Crystal record: Hf2CAl (Imm2)

This crystal was built from Hf2CSi (Pm; itself made from TiSi by substitution) by replacing Si by Al.

Method
VASP relaxed the cell in r2SCAN, with PBE PAW potentials (C, Al, Hf_pv), a 520 eV cutoff, Gaussian smearing of 0.1 eV. A copy was also relaxed with the machine-learned potential MACE-MPA-0.

Computing times, on virtual CPUs of a shared Intel Xeon server
Method | k-points | One run
r2SCAN (VASP) | 14×14×14 | not given
r2SCAN (GPAW) | 14×14×14 | 4.6 min on 8 CPUs
LAK (VASP) | 14×14×14 | not given
MACE-MPA-0 | n/a | under 1 s on 1 CPU
One run is the wall time to compute the 4-atom cell from scratch, at fixed geometry with those k-points, plus any analysis of its bands, orbitals and charges, which differs between methods.

The formation energy's elemental references include diamond-cubic C. The Fermi velocity is from interpolated bands, which at times puts it 10 to 20% too low. The density of states is a broadened average over interpolated bands, and can be 20% or more from the value at the Fermi level itself.

Structure
The crystal is orthorhombic (Imm2). Its primitive cell in JSON:
{"lattice_angstrom": [[2.5318, 1.5694, -3.8957], [2.5321, -1.5694, 3.8955], [-2.5321, -1.5694, -3.8955]], "species": ["C", "Al", "Hf", "Hf"], "fractional": [[0.5406, 0.2906, 0.25], [0.2568, 0.5068, 0.75], [0.5614, 0.9998, 0.5616], [0.9382, 0.9998, 0.9384]]}

Properties
Property | Method and value
Formation energy (eV/atom) | r2SCAN gives −0.327, MACE-MPA-0 gives −0.222
Volume per atom (Å³) | r2SCAN gives 15.48, MACE-MPA-0 gives 15.60
Bulk modulus (GPa) | MACE-MPA-0 gives 130
Density of states at E_F (states/eV per atom) | r2SCAN gives 0.56
Mean Fermi velocity (10⁵ m/s) | r2SCAN gives 3.0

It has no band gap in r2SCAN, and the states at the Fermi level are mainly Hf d.

Experiment
A sample of this composition has been made, with a cell that fits P63/mmc (quoted by Meng et al., 2025).

Stability
At 0 K, MACE-MPA-0 finds no imaginary vibration in a supercell of 32 atoms.